Relaxed structures: InAl2N3

In InAl2N3, one Al atom in 12 (site 2 of 4) was replaced by Si, Ga or Cd. All runs used one cell of 36 atoms, in which the atoms and the lattice relaxed.

Si substituting for Al (site 2 of 4) in InAl2N3 (P3m1), 1 in 12, spin-polarized, relaxed in r2SCAN (VASP):
{"group": "P31m", "cell": {"a": 5.589, "c": 15.971}, "sites": [["Al", "1a", 0, 0, 0.9796], ["Al", "2b", "1/3", "2/3", 0.6737], ["Al", "2b", "1/3", "2/3", 0.9775], ["Al", "3c", 0, 0.3281, 0.8287], ["Al", "3c", 0, 0.3374, 0.5188], ["In", "1a", 0, 0, 0.3427], ["In", "2b", "1/3", "2/3", 0.3446], ["In", "3c", 0, 0.3348, 0.1515], ["N", "1a", 0, 0, 0.2093], ["N", "1a", 0, 0, 0.5621], ["N", "1a", 0, 0, 0.8603], ["N", "2b", "1/3", "2/3", 0.2111], ["N", "2b", "1/3", "2/3", 0.5578], ["N", "2b", "1/3", "2/3", 0.8552], ["N", "3c", 0, 0.3103, 0.7071], ["N", "3c", 0, 0.331, 0.4047], ["N", "3c", 0, 0.3348, 0.0074], ["Si", "1a", 0, 0, 0.6714]]}

Si substituting for Al (site 2 of 4) in InAl2N3 (P3m1), 1 in 12, spin-polarized, relaxed in PBEsol (VASP):
{"group": "P31m", "cell": {"a": 5.598, "c": 15.929}, "sites": [["Al", "1a", 0, 0, 0.9807], ["Al", "2b", "1/3", "2/3", 0.6741], ["Al", "2b", "1/3", "2/3", 0.9784], ["Al", "3c", 0, 0.3281, 0.8292], ["Al", "3c", 0, 0.3372, 0.5186], ["In", "1a", 0, 0, 0.3421], ["In", "2b", "1/3", "2/3", 0.3441], ["In", "3c", 0, 0.3349, 0.1516], ["N", "1a", 0, 0, 0.2087], ["N", "1a", 0, 0, 0.5615], ["N", "1a", 0, 0, 0.8608], ["N", "2b", "1/3", "2/3", 0.2105], ["N", "2b", "1/3", "2/3", 0.5573], ["N", "2b", "1/3", "2/3", 0.8554], ["N", "3c", 0, 0.3102, 0.7071], ["N", "3c", 0, 0.331, 0.4036], ["N", "3c", 0, 0.3349, 0.0082], ["Si", "1a", 0, 0, 0.6716]]}

Ga substituting for Al (site 2 of 4) in InAl2N3 (P3m1), 1 in 12, relaxed in r2SCAN (VASP):
{"group": "P31m", "cell": {"a": 5.621, "c": 15.94}, "sites": [["Al", "1a", 0, 0, 0.98], ["Al", "2b", "1/3", "2/3", 0.6718], ["Al", "2b", "1/3", "2/3", 0.9805], ["Al", "3c", 0, 0.3344, 0.8268], ["Al", "3c", 0, 0.335, 0.517], ["Ga", "1a", 0, 0, 0.6716], ["In", "1a", 0, 0, 0.3449], ["In", "2b", "1/3", "2/3", 0.3436], ["In", "3c", 0, 0.3326, 0.1528], ["N", "1a", 0, 0, 0.21], ["N", "1a", 0, 0, 0.5498], ["N", "1a", 0, 0, 0.8616], ["N", "2b", "1/3", "2/3", 0.2091], ["N", "2b", "1/3", "2/3", 0.5532], ["N", "2b", "1/3", "2/3", 0.8625], ["N", "3c", 0, 0.333, 0.015], ["N", "3c", 0, 0.3345, 0.4], ["N", "3c", 0, 0.3424, 0.7087]]}

Ga substituting for Al (site 2 of 4) in InAl2N3 (P3m1), 1 in 12, relaxed in PBEsol (VASP):
{"group": "P31m", "cell": {"a": 5.624, "c": 15.923}, "sites": [["Al", "1a", 0, 0, 0.9808], ["Al", "2b", "1/3", "2/3", 0.6719], ["Al", "2b", "1/3", "2/3", 0.9812], ["Al", "3c", 0, 0.334, 0.8271], ["Al", "3c", 0, 0.3349, 0.5169], ["Ga", "1a", 0, 0, 0.6715], ["In", "1a", 0, 0, 0.3444], ["In", "2b", "1/3", "2/3", 0.3433], ["In", "3c", 0, 0.3327, 0.1529], ["N", "1a", 0, 0, 0.2098], ["N", "1a", 0, 0, 0.5497], ["N", "1a", 0, 0, 0.8619], ["N", "2b", "1/3", "2/3", 0.209], ["N", "2b", "1/3", "2/3", 0.5529], ["N", "2b", "1/3", "2/3", 0.8626], ["N", "3c", 0, 0.3331, 0.0155], ["N", "3c", 0, 0.3344, 0.3993], ["N", "3c", 0, 0.341, 0.7085]]}

Cd substituting for Al (site 2 of 4) in InAl2N3 (P3m1), 1 in 12, spin-polarized, relaxed in r2SCAN (VASP):
{"group": "P31m", "cell": {"a": 5.68, "c": 15.923}, "sites": [["Al", "1a", 0, 0, 0.9788], ["Al", "2b", "1/3", "2/3", 0.6723], ["Al", "2b", "1/3", "2/3", 0.9823], ["Al", "3c", 0, 0.3439, 0.8271], ["Al", "3c", 0, 0.3441, 0.516], ["Cd", "1a", 0, 0, 0.6814], ["In", "1a", 0, 0, 0.3458], ["In", "2b", "1/3", "2/3", 0.3423], ["In", "3c", 0, 0.331, 0.1533], ["N", "1a", 0, 0, 0.2108], ["N", "1a", 0, 0, 0.5373], ["N", "1a", 0, 0, 0.8591], ["N", "2b", "1/3", "2/3", 0.208], ["N", "2b", "1/3", "2/3", 0.5515], ["N", "2b", "1/3", "2/3", 0.8654], ["N", "3c", 0, 0.3317, 0.0158], ["N", "3c", 0, 0.3364, 0.3984], ["N", "3c", 0, 0.3827, 0.7105]]}

Cd substituting for Al (site 2 of 4) in InAl2N3 (P3m1), 1 in 12, spin-polarized, relaxed in PBEsol (VASP):
{"group": "P31m", "cell": {"a": 5.671, "c": 15.946}, "sites": [["Al", "1a", 0, 0, 0.9795], ["Al", "2b", "1/3", "2/3", 0.6719], ["Al", "2b", "1/3", "2/3", 0.9827], ["Al", "3c", 0, 0.3391, 0.5166], ["Al", "3c", 0, 0.342, 0.8272], ["Cd", "1a", 0, 0, 0.6783], ["In", "1a", 0, 0, 0.3463], ["In", "2b", "1/3", "2/3", 0.3414], ["In", "3c", 0, 0.3304, 0.1531], ["N", "1a", 0, 0, 0.2115], ["N", "1a", 0, 0, 0.5376], ["N", "1a", 0, 0, 0.8601], ["N", "2b", "1/3", "2/3", 0.2078], ["N", "2b", "1/3", "2/3", 0.5509], ["N", "2b", "1/3", "2/3", 0.8657], ["N", "3c", 0, 0.3316, 0.0167], ["N", "3c", 0, 0.3378, 0.3975], ["N", "3c", 0, 0.3813, 0.7108]]}
